Relaxed structures: WMoSe2Te2

One point defect at a time was put into strained WMoSe2Te2: Se vacancy; Mo vacancy; Mo-on-W antisite. The perfect cell has 24 atoms. Its lattice was held, and the atoms relaxed.

WMoSe2Te2 (P-6m2), under -0.75% of biaxial strain in the (0001) plane (on the ordered crystal's own axes), relaxed in rev-vdW-DF2 (VASP):
{"group": "P-6m2", "cell": {"a": 3.362, "c": 13.658}, "sites": [["Mo", "1e", "2/3", "1/3", 0], ["Se", "2h", "1/3", "2/3", 0.1214], ["Te", "2i", "2/3", "1/3", 0.3613], ["W", "1d", "1/3", "2/3", 0.5]]}

A neutral Se vacancy in WMoSe2Te2 (P-6m2), under -0.75% of biaxial strain in the (0001) plane (on the ordered crystal's own axes), 24-atom cell, relaxed in rev-vdW-DF2 (VASP):
{"group": "P3m1", "cell": {"a": 6.724, "c": 13.658}, "sites": [["Mo", "1b", "1/3", "2/3", 0.0006], ["Mo", "3d", 0.3266, 0.1633, 0.0005], ["Se", "1a", 0, 0, 0.8798], ["Se", "3d", 0.0016, 0.5008, 0.1214], ["Se", "3d", 0.5028, 0.0056, 0.8801], ["Te", "1b", "1/3", "2/3", 0.3608], ["Te", "1b", "1/3", "2/3", 0.6375], ["Te", "3d", 0.3326, 0.1663, 0.3601], ["Te", "3d", 0.3334, 0.1667, 0.6382], ["W", "1a", 0, 0, 0.4994], ["W", "3d", 0.5005, 0.0011, 0.499]]}

A neutral Mo vacancy in WMoSe2Te2 (P-6m2), under -0.75% of biaxial strain in the (0001) plane (on the ordered crystal's own axes), 24-atom cell, spin-polarized, relaxed in rev-vdW-DF2 (VASP):
{"group": "P-6m2", "cell": {"a": 6.724, "c": 13.658}, "sites": [["Mo", "3j", 0.1666, 0.3333, 0], ["Se", "2h", "1/3", "2/3", 0.121], ["Se", "6n", 0.3362, 0.1681, 0.1188], ["Te", "2i", "2/3", "1/3", 0.361], ["Te", "6n", 0.1667, 0.3334, 0.3604], ["W", "1d", "1/3", "2/3", 0.5], ["W", "3k", 0.3331, 0.1665, 0.5]]}

A neutral Mo-on-W antisite in WMoSe2Te2 (P-6m2), under -0.75% of biaxial strain in the (0001) plane (on the ordered crystal's own axes), 24-atom cell, relaxed in rev-vdW-DF2 (VASP):
{"group": "P-6m2", "cell": {"a": 6.724, "c": 13.658}, "sites": [["Mo", "1b", 0, 0, 0.5], ["Mo", "1c", "1/3", "2/3", 0], ["Mo", "3j", 0.3333, 0.1667, 0], ["Se", "2g", 0, 0, 0.1214], ["Se", "6n", 0.5, 0, 0.1214], ["Te", "2h", "1/3", "2/3", 0.3616], ["Te", "6n", 0.3324, 0.1662, 0.3615], ["W", "3k", 0.5004, 0.0007, 0.5]]}
